Relaxed structures: Tl3TaS4

In Tl3TaS4, every Tl atom was replaced by K, In or Cs. Each began in the structure of Tl3TaS4, and the atoms and the lattice relaxed within its symmetry.

Tl3TaS4 (I-43m), relaxed in LDA (GPAW):
{"group": "I-43m", "cell": {"a": 7.45}, "sites": [["S", "8c", 0.175, 0.175, 0.825], ["Ta", "2a", 0, 0, 0], ["Tl", "6b", 0, 0, 0.5]]}

K3TaS4 (I-43m), unstable to distortion according to a learned potential, relaxed in r2SCAN (our DFT code):
{"group": "I-43m", "cell": {"a": 7.761}, "sites": [["K", "6b", 0, 0, 0.5], ["S", "8c", 0.17, 0.17, 0.83], ["Ta", "2a", 0, 0, 0]]}

K3TaS4 (I-43m), unstable to distortion according to a learned potential, relaxed in PBEsol (our DFT code):
{"group": "I-43m", "cell": {"a": 7.675}, "sites": [["K", "6b", 0, 0, 0.5], ["S", "8c", 0.1716, 0.1716, 0.8284], ["Ta", "2a", 0, 0, 0]]}

K3TaS4 (I-43m), unstable to distortion according to a learned potential, relaxed in LDA (GPAW):
{"group": "I-43m", "cell": {"a": 7.485}, "sites": [["K", "6b", 0, 0, 0.5], ["S", "8c", 0.1748, 0.1748, 0.8252], ["Ta", "2a", 0, 0, 0]]}

K3TaS4 (I-43m), unstable to distortion according to a learned potential, relaxed in HSE06 (our DFT code):
{"group": "I-43m", "cell": {"a": 7.821}, "sites": [["K", "6b", 0, 0, 0.5], ["S", "8c", 0.1684, 0.1684, 0.8316], ["Ta", "2a", 0, 0, 0]]}

In3TaS4 (I-43m), unstable to distortion according to a learned potential, relaxed in PBEsol (our DFT code):
{"group": "I-43m", "cell": {"a": 7.478}, "sites": [["In", "6b", 0, 0, 0.5], ["S", "8c", 0.1752, 0.1752, 0.8248], ["Ta", "2a", 0, 0, 0]]}

In3TaS4 (I-43m), unstable to distortion according to a learned potential, relaxed in LDA (GPAW):
{"group": "I-43m", "cell": {"a": 7.344}, "sites": [["In", "6b", 0, 0, 0.5], ["S", "8c", 0.1772, 0.1772, 0.8228], ["Ta", "2a", 0, 0, 0]]}

In3TaS4 (I-43m), unstable to distortion according to a learned potential, relaxed in HSE06 (our DFT code):
{"group": "I-43m", "cell": {"a": 7.687}, "sites": [["In", "6b", 0, 0, 0.5], ["S", "8c", 0.1705, 0.1705, 0.8295], ["Ta", "2a", 0, 0, 0]]}

Cs3TaS4 (I-43m), unstable to distortion according to a learned potential, relaxed in r2SCAN (our DFT code):
{"group": "I-43m", "cell": {"a": 8.453}, "sites": [["Cs", "6b", 0, 0, 0.5], ["S", "8c", 0.156, 0.156, 0.844], ["Ta", "2a", 0, 0, 0]]}

Cs3TaS4 (I-43m), unstable to distortion according to a learned potential, relaxed in PBEsol (our DFT code):
{"group": "I-43m", "cell": {"a": 8.319}, "sites": [["Cs", "6b", 0, 0, 0.5], ["S", "8c", 0.1581, 0.1581, 0.8419], ["Ta", "2a", 0, 0, 0]]}

Cs3TaS4 (I-43m), unstable to distortion according to a learned potential, relaxed in LDA (GPAW):
{"group": "I-43m", "cell": {"a": 8.143}, "sites": [["Cs", "6b", 0, 0, 0.5], ["S", "8c", 0.1604, 0.1604, 0.8396], ["Ta", "2a", 0, 0, 0]]}

Cs3TaS4 (I-43m), unstable to distortion according to a learned potential, relaxed in HSE06 (our DFT code):
{"group": "I-43m", "cell": {"a": 8.501}, "sites": [["Cs", "6b", 0, 0, 0.5], ["S", "8c", 0.1548, 0.1548, 0.8452], ["Ta", "2a", 0, 0, 0]]}

Cs3TaS4 (I-43m), held on the lattice of Tl3TaS4, relaxed in r2SCAN (our DFT code):
{"group": "I-43m", "cell": {"a": 7.747}, "sites": [["Cs", "6b", 0, 0, 0.5], ["S", "8c", 0.1688, 0.1688, 0.8312], ["Ta", "2a", 0, 0, 0]]}

Cs3TaS4 (I-43m), held on the lattice of Tl3TaS4, relaxed in PBEsol (our DFT code):
{"group": "I-43m", "cell": {"a": 7.599}, "sites": [["Cs", "6b", 0, 0, 0.5], ["S", "8c", 0.1717, 0.1717, 0.8283], ["Ta", "2a", 0, 0, 0]]}

Cs3TaS4 (I-43m), held on the lattice of Tl3TaS4, relaxed in LDA (GPAW):
{"group": "I-43m", "cell": {"a": 7.45}, "sites": [["Cs", "6b", 0, 0, 0.5], ["S", "8c", 0.174, 0.174, 0.826], ["Ta", "2a", 0, 0, 0]]}

Cs3TaS4 (I-43m), held on the lattice of Tl3TaS4, relaxed in HSE06 (our DFT code):
{"group": "I-43m", "cell": {"a": 7.807}, "sites": [["Cs", "6b", 0, 0, 0.5], ["S", "8c", 0.1673, 0.1673, 0.8327], ["Ta", "2a", 0, 0, 0]]}
